Monoclinic La4Zn4AlIn3 from first principles

This crystal was derived from LaZnAl (C2/m) by replacing 75% of the Al by In in an ordered pattern.

We optimised the atoms and lattice with plane-wave r2SCAN, keeping the symmetry. For comparison we relaxed it with PBEsol and the machine-learned potential MACE-MPA-0.

Computing times, on virtual CPUs of a shared AMD EPYC server
Method | k-points | One run
r2SCAN | 7×4×4 | 2.7 min on 1 CPU
PBEsol | 7×4×4 | 1.7 min on 1 CPU
MACE-MPA-0 | n/a | under 1 s on 1 CPU
One run is the wall time to compute the 12-atom cell from scratch, at fixed geometry with those k-points, plus any analysis of its bands, orbitals and charges, which differs between methods.

The density of states is a broadened average over interpolated bands, and can be 20% or more from the value at the Fermi level itself.

Formation energy (eV/atom): r2SCAN gives −0.538, PBEsol gives −0.457, MACE-MPA-0 gives −0.458
Volume per atom (Å³): r2SCAN gives 24.85, PBEsol gives 23.83, MACE-MPA-0 gives 25.12
Bulk modulus (GPa): r2SCAN gives 55, PBEsol gives 59, MACE-MPA-0 gives 54
Density of states within 0.4 eV of E_F (states/eV per atom): r2SCAN gives 0.56, PBEsol gives 0.65
Shear modulus (GPa): r2SCAN gives 38, PBEsol gives 37, MACE-MPA-0 gives 29

It has no band gap in r2SCAN, and the states at the Fermi level are mainly La d.

At 0 K, PBEsol finds no imaginary vibration at the zone centre. Its r2SCAN energy of mixing from LaZnAl and LaZnIn in the C2/m structure is +4 meV/atom.

The crystal is monoclinic (Pm). Its primitive cell in POSCAR format:
La4Zn4AlIn3
1.0
0 4.7638 0
-5.626 0 5.7093
5.5196 0 5.5266
In Al Zn La
3 1 4 4
Direct
0 0.3372 0.052
0.5 0.831 0.555
0.5 0.1724 0.4426
0 0.6693 0.9391
0 0.3483 0.4492
0.5 0.8341 0.9484
0 0.6547 0.5612
0.5 0.1524 0.0525
0 0.9621 0.2438
0.5 0.4676 0.7492
0 0.0312 0.7567
0.5 0.5399 0.2502